Relaxed structures: Ti2NbPd

In Ti2NbPd, every Pd atom was replaced by Cu, Pt or Au. Each began in the structure of Ti2NbPd, and the atoms and the lattice relaxed within its symmetry.

Ti2NbPd (Fm-3m), relaxed in PBEsol (our DFT code):
{"group": "Fm-3m", "cell": {"a": 6.293}, "sites": [["Nb", "4a", 0, 0, 0], ["Pd", "4b", 0, 0, 0.5], ["Ti", "8c", 0.25, 0.25, 0.25]]}

Ti2NbPd (Fm-3m), relaxed in optB86b-vdW (VASP):
{"group": "Fm-3m", "cell": {"a": 6.333}, "sites": [["Nb", "4a", 0, 0, 0], ["Pd", "4b", 0, 0, 0.5], ["Ti", "8c", 0.25, 0.25, 0.25]]}

Ti2NbPd (Fm-3m), relaxed in OFR2 (VASP):
{"group": "Fm-3m", "cell": {"a": 6.315}, "sites": [["Nb", "4a", 0, 0, 0], ["Pd", "4b", 0, 0, 0.5], ["Ti", "8c", 0.25, 0.25, 0.25]]}

Ti2NbPd (Fm-3m), relaxed in r2SCAN+SOC (our DFT code):
{"group": "Fm-3m", "cell": {"a": 6.347}, "sites": [["Nb", "4a", 0, 0, 0], ["Pd", "4b", 0, 0, 0.5], ["Ti", "8c", 0.25, 0.25, 0.25]]}

Ti2NbPd (Fm-3m), relaxed in HSE06 (our DFT code):
{"group": "Fm-3m", "cell": {"a": 6.334}, "sites": [["Nb", "4a", 0, 0, 0], ["Pd", "4b", 0, 0, 0.5], ["Ti", "8c", 0.25, 0.25, 0.25]]}

Ti2NbPd (Fm-3m), relaxed in HISS+SOC (our DFT code):
{"group": "Fm-3m", "cell": {"a": 6.326}, "sites": [["Nb", "4a", 0, 0, 0], ["Pd", "4b", 0, 0, 0.5], ["Ti", "8c", 0.25, 0.25, 0.25]]}

Ti2NbPd (Fm-3m), relaxed in AM05 (SIESTA):
{"group": "Fm-3m", "cell": {"a": 6.302}, "sites": [["Nb", "4a", 0, 0, 0], ["Pd", "4b", 0, 0, 0.5], ["Ti", "8c", 0.25, 0.25, 0.25]]}

Ti2NbCu (Fm-3m), relaxed in PBEsol (our DFT code):
{"group": "Fm-3m", "cell": {"a": 6.236}, "sites": [["Cu", "4b", 0, 0, 0.5], ["Nb", "4a", 0, 0, 0], ["Ti", "8c", 0.25, 0.25, 0.25]]}

Ti2NbCu (Fm-3m), relaxed in optB86b-vdW (VASP):
{"group": "Fm-3m", "cell": {"a": 6.281}, "sites": [["Cu", "4b", 0, 0, 0.5], ["Nb", "4a", 0, 0, 0], ["Ti", "8c", 0.25, 0.25, 0.25]]}

Ti2NbCu (Fm-3m), relaxed in OFR2 (VASP):
{"group": "Fm-3m", "cell": {"a": 6.259}, "sites": [["Cu", "4b", 0, 0, 0.5], ["Nb", "4a", 0, 0, 0], ["Ti", "8c", 0.25, 0.25, 0.25]]}

Ti2NbCu (Fm-3m), relaxed in r2SCAN+SOC (our DFT code):
{"group": "Fm-3m", "cell": {"a": 6.288}, "sites": [["Cu", "4b", 0, 0, 0.5], ["Nb", "4a", 0, 0, 0], ["Ti", "8c", 0.25, 0.25, 0.25]]}

Ti2NbCu (Fm-3m), relaxed in HSE06 (our DFT code):
{"group": "Fm-3m", "cell": {"a": 6.288}, "sites": [["Cu", "4b", 0, 0, 0.5], ["Nb", "4a", 0, 0, 0], ["Ti", "8c", 0.25, 0.25, 0.25]]}

Ti2NbCu (Fm-3m), relaxed in HISS+SOC (our DFT code):
{"group": "Fm-3m", "cell": {"a": 6.28}, "sites": [["Cu", "4b", 0, 0, 0.5], ["Nb", "4a", 0, 0, 0], ["Ti", "8c", 0.25, 0.25, 0.25]]}

Ti2NbCu (Fm-3m), relaxed in AM05 (SIESTA):
{"group": "Fm-3m", "cell": {"a": 6.235}, "sites": [["Cu", "4b", 0, 0, 0.5], ["Nb", "4a", 0, 0, 0], ["Ti", "8c", 0.25, 0.25, 0.25]]}

Ti2NbPt (Fm-3m), relaxed in r2SCAN (our DFT code):
{"group": "Fm-3m", "cell": {"a": 6.332}, "sites": [["Nb", "4a", 0, 0, 0], ["Pt", "4b", 0, 0, 0.5], ["Ti", "8c", 0.25, 0.25, 0.25]]}

Ti2NbPt (Fm-3m), relaxed in optB86b-vdW (VASP):
{"group": "Fm-3m", "cell": {"a": 6.323}, "sites": [["Nb", "4a", 0, 0, 0], ["Pt", "4b", 0, 0, 0.5], ["Ti", "8c", 0.25, 0.25, 0.25]]}

Ti2NbPt (Fm-3m), relaxed in OFR2 (VASP):
{"group": "Fm-3m", "cell": {"a": 6.302}, "sites": [["Nb", "4a", 0, 0, 0], ["Pt", "4b", 0, 0, 0.5], ["Ti", "8c", 0.25, 0.25, 0.25]]}

Ti2NbPt (Fm-3m), relaxed in r2SCAN+SOC (our DFT code):
{"group": "Fm-3m", "cell": {"a": 6.33}, "sites": [["Nb", "4a", 0, 0, 0], ["Pt", "4b", 0, 0, 0.5], ["Ti", "8c", 0.25, 0.25, 0.25]]}

Ti2NbPt (Fm-3m), relaxed in HSE06 (our DFT code):
{"group": "Fm-3m", "cell": {"a": 6.316}, "sites": [["Nb", "4a", 0, 0, 0], ["Pt", "4b", 0, 0, 0.5], ["Ti", "8c", 0.25, 0.25, 0.25]]}

Ti2NbPt (Fm-3m), relaxed in HISS+SOC (our DFT code):
{"group": "Fm-3m", "cell": {"a": 6.305}, "sites": [["Nb", "4a", 0, 0, 0], ["Pt", "4b", 0, 0, 0.5], ["Ti", "8c", 0.25, 0.25, 0.25]]}

Ti2NbPt (Fm-3m), relaxed in AM05 (SIESTA):
{"group": "Fm-3m", "cell": {"a": 6.286}, "sites": [["Nb", "4a", 0, 0, 0], ["Pt", "4b", 0, 0, 0.5], ["Ti", "8c", 0.25, 0.25, 0.25]]}

Ti2NbAu (Fm-3m), relaxed in PBEsol (our DFT code):
{"group": "Fm-3m", "cell": {"a": 6.368}, "sites": [["Au", "4b", 0, 0, 0.5], ["Nb", "4a", 0, 0, 0], ["Ti", "8c", 0.25, 0.25, 0.25]]}

Ti2NbAu (Fm-3m), relaxed in optB86b-vdW (VASP):
{"group": "Fm-3m", "cell": {"a": 6.409}, "sites": [["Au", "4b", 0, 0, 0.5], ["Nb", "4a", 0, 0, 0], ["Ti", "8c", 0.25, 0.25, 0.25]]}

Ti2NbAu (Fm-3m), relaxed in OFR2 (VASP):
{"group": "Fm-3m", "cell": {"a": 6.386}, "sites": [["Au", "4b", 0, 0, 0.5], ["Nb", "4a", 0, 0, 0], ["Ti", "8c", 0.25, 0.25, 0.25]]}

Ti2NbAu (Fm-3m), relaxed in r2SCAN+SOC (our DFT code):
{"group": "Fm-3m", "cell": {"a": 6.411}, "sites": [["Au", "4b", 0, 0, 0.5], ["Nb", "4a", 0, 0, 0], ["Ti", "8c", 0.25, 0.25, 0.25]]}

Ti2NbAu (Fm-3m), relaxed in HSE06 (our DFT code):
{"group": "Fm-3m", "cell": {"a": 6.402}, "sites": [["Au", "4b", 0, 0, 0.5], ["Nb", "4a", 0, 0, 0], ["Ti", "8c", 0.25, 0.25, 0.25]]}

Ti2NbAu (Fm-3m), relaxed in HISS+SOC (our DFT code):
{"group": "Fm-3m", "cell": {"a": 6.381}, "sites": [["Au", "4b", 0, 0, 0.5], ["Nb", "4a", 0, 0, 0], ["Ti", "8c", 0.25, 0.25, 0.25]]}

Ti2NbAu (Fm-3m), relaxed in AM05 (SIESTA):
{"group": "Fm-3m", "cell": {"a": 6.372}, "sites": [["Au", "4b", 0, 0, 0.5], ["Nb", "4a", 0, 0, 0], ["Ti", "8c", 0.25, 0.25, 0.25]]}

Ti2NbCu (Fm-3m), held on the lattice of Ti2NbPd, relaxed in r2SCAN (our DFT code):
{"group": "Fm-3m", "cell": {"a": 6.348}, "sites": [["Cu", "4b", 0, 0, 0.5], ["Nb", "4a", 0, 0, 0], ["Ti", "8c", 0.25, 0.25, 0.25]]}

Ti2NbCu (Fm-3m), held on the lattice of Ti2NbPd, relaxed in PBEsol (our DFT code):
{"group": "Fm-3m", "cell": {"a": 6.293}, "sites": [["Cu", "4b", 0, 0, 0.5], ["Nb", "4a", 0, 0, 0], ["Ti", "8c", 0.25, 0.25, 0.25]]}

Ti2NbCu (Fm-3m), held on the lattice of Ti2NbPd, relaxed in optB86b-vdW (VASP):
{"group": "Fm-3m", "cell": {"a": 6.333}, "sites": [["Cu", "4b", 0, 0, 0.5], ["Nb", "4a", 0, 0, 0], ["Ti", "8c", 0.25, 0.25, 0.25]]}

Ti2NbCu (Fm-3m), held on the lattice of Ti2NbPd, relaxed in OFR2 (VASP):
{"group": "Fm-3m", "cell": {"a": 6.315}, "sites": [["Cu", "4b", 0, 0, 0.5], ["Nb", "4a", 0, 0, 0], ["Ti", "8c", 0.25, 0.25, 0.25]]}

Ti2NbCu (Fm-3m), held on the lattice of Ti2NbPd, relaxed in r2SCAN+SOC (our DFT code):
{"group": "Fm-3m", "cell": {"a": 6.347}, "sites": [["Cu", "4b", 0, 0, 0.5], ["Nb", "4a", 0, 0, 0], ["Ti", "8c", 0.25, 0.25, 0.25]]}

Ti2NbCu (Fm-3m), held on the lattice of Ti2NbPd, relaxed in HSE06 (our DFT code):
{"group": "Fm-3m", "cell": {"a": 6.334}, "sites": [["Cu", "4b", 0, 0, 0.5], ["Nb", "4a", 0, 0, 0], ["Ti", "8c", 0.25, 0.25, 0.25]]}

Ti2NbCu (Fm-3m), held on the lattice of Ti2NbPd, relaxed in HISS+SOC (our DFT code):
{"group": "Fm-3m", "cell": {"a": 6.326}, "sites": [["Cu", "4b", 0, 0, 0.5], ["Nb", "4a", 0, 0, 0], ["Ti", "8c", 0.25, 0.25, 0.25]]}

Ti2NbCu (Fm-3m), held on the lattice of Ti2NbPd, relaxed in AM05 (SIESTA):
{"group": "Fm-3m", "cell": {"a": 6.301}, "sites": [["Cu", "4b", 0, 0, 0.5], ["Nb", "4a", 0, 0, 0], ["Ti", "8c", 0.25, 0.25, 0.25]]}
